Relaxed structures: Sb2Se2Te

One point defect at a time was put into strained Sb2Se2Te: Te-on-Sb antisite; H interstitial. The perfect cell has 35 atoms. Its lattice was held, and the atoms relaxed.

Sb2Se2Te (R-3m), under +1% of biaxial strain in the (0001) plane (on the ordered crystal's own axes), relaxed in PBE+D3(BJ) (VASP):
{"group": "R-3m", "cell": {"a": 4.15, "c": 28.271}, "sites": [["Sb", "6c", 0, 0, 0.4051], ["Se", "6c", 0, 0, 0.2086], ["Te", "3a", 0, 0, 0]]}

A neutral Te-on-Sb antisite in Sb2Se2Te (R-3m), under +1% of biaxial strain in the (0001) plane (on the ordered crystal's own axes), 35-atom cell, relaxed in PBE+D3(BJ) (VASP):
{"group": "R3", "cell": {"a": 10.981, "c": 28.271}, "sites": [["Sb", "3a", 0, 0, 0.2616], ["Sb", "9b", 0.0471, 0.2371, 0.1183], ["Sb", "9b", 0.0481, 0.2385, 0.9293], ["Sb", "9b", 0.1428, 0.7124, 0.4518], ["Sb", "9b", 0.143, 0.7149, 0.2624], ["Se", "3a", 0, 0, 0.0651], ["Se", "3a", 0, 0, 0.6485], ["Se", "9b", 0.0469, 0.2381, 0.732], ["Se", "9b", 0.0483, 0.2387, 0.3149], ["Se", "9b", 0.1406, 0.7124, 0.6491], ["Se", "9b", 0.1413, 0.715, 0.0659], ["Te", "3a", 0, 0, 0.4548], ["Te", "3a", 0, 0, 0.8573], ["Te", "9b", 0.0485, 0.2401, 0.5232], ["Te", "9b", 0.1429, 0.7147, 0.8574]]}

A neutral H interstitial in Sb2Se2Te (R-3m), under +1% of biaxial strain in the (0001) plane (on the ordered crystal's own axes), 35-atom cell, relaxed in PBE+D3(BJ) (VASP):
36
Lattice="8.3005 7.1885 0 -10.3757 3.5942 0 -4.1503 4.7923 9.4237" pbc="T T T"
Te 0.013 0.024 0.006
Te 2.086 3.627 0.01
Te -4.122 7.226 -0.001
Te 4.113 7.268 0.003
Sb -4.331 9.733 1.91
Sb -6.202 6.038 2.009
Sb -2.038 5.985 1.972
Sb 2.047 6.029 2.042
Sb 0.074 9.628 1.973
Sb 0.057 2.396 2.07
Sb -4.156 2.486 2.052
Se -2.045 8.404 3.449
Se -8.261 4.828 3.523
Se -4.125 4.845 3.52
Se 0.018 4.814 3.529
Se 2.085 8.431 3.522
Se -6.24 8.455 3.489
Se -4.178 12.025 3.498
H -1.054 7.844 4.616
Se -2.074 3.633 5.88
Se -8.243 7.213 5.912
Se -4.124 7.219 5.897
Se -6.181 10.803 5.923
Se -2.049 10.818 5.891
Se 2.089 10.801 5.893
Se 0.042 7.219 5.984
Sb -2.095 13.244 7.311
Sb -6.186 5.985 7.357
Sb -2.096 6.029 7.439
Sb -4.104 9.621 7.384
Sb 0.02 9.621 7.424
Sb -6.206 13.209 7.398
Sb -8.146 9.564 7.484
Te -10.344 8.43 9.411
Te -6.17 8.379 9.414
Te -4.121 12.023 9.403
